Relaxed structures: Fe2Co3Cu3

The amount of Zn in Fe2Co3Cu3 was varied, by putting it in place of one Cu atom (next to 4 Co, 4 Cu and 4 Fe) in cells of 32 and 16 atoms. In each cell the atoms and the lattice relaxed.

Zn substituting for Cu (next to 4 Co, 4 Cu and 4 Fe) in Fe2Co3Cu3 (P4mm), 8.33% Zn, spin-polarized, relaxed in PBEsol:
{"group": "I4mm", "cell": {"a": 7.129, "c": 13.854}, "sites": [["Co", "2a", 0, 0, 0.4969], ["Co", "2a", 0, 0, 0.9961], ["Co", "4b", 0, 0.5, 0.4965], ["Co", "8d", 0, 0.2498, 0.3756], ["Co", "8d", 0, 0.2518, 0.8756], ["Cu", "2a", 0, 0, 0.2507], ["Cu", "4b", 0, 0.5, 0.2506], ["Cu", "8d", 0, 0.2496, 0.1244], ["Cu", "8d", 0, 0.2514, 0.6241], ["Fe", "8c", 0.2481, 0.2481, 0.2594], ["Fe", "8c", 0.2498, 0.2498, 0.9937], ["Zn", "2a", 0, 0, 0.7512]]}

Zn substituting for Cu (next to 4 Co, 4 Cu and 4 Fe) in Fe2Co3Cu3 (P4mm), 16.7% Zn, spin-polarized, relaxed in PBEsol:
{"group": "I4mm", "cell": {"a": 5.076, "c": 13.744}, "sites": [["Co", "2a", 0, 0, 0.2547], ["Co", "2a", 0, 0, 0.7533], ["Co", "8c", 0.2482, 0.2482, 0.874], ["Cu", "2a", 0, 0, 0.9996], ["Cu", "8c", 0.2488, 0.2488, 0.1261], ["Fe", "4b", 0, 0.5, 0.2562], ["Fe", "4b", 0, 0.5, 0.4903], ["Zn", "2a", 0, 0, 0.499]]}
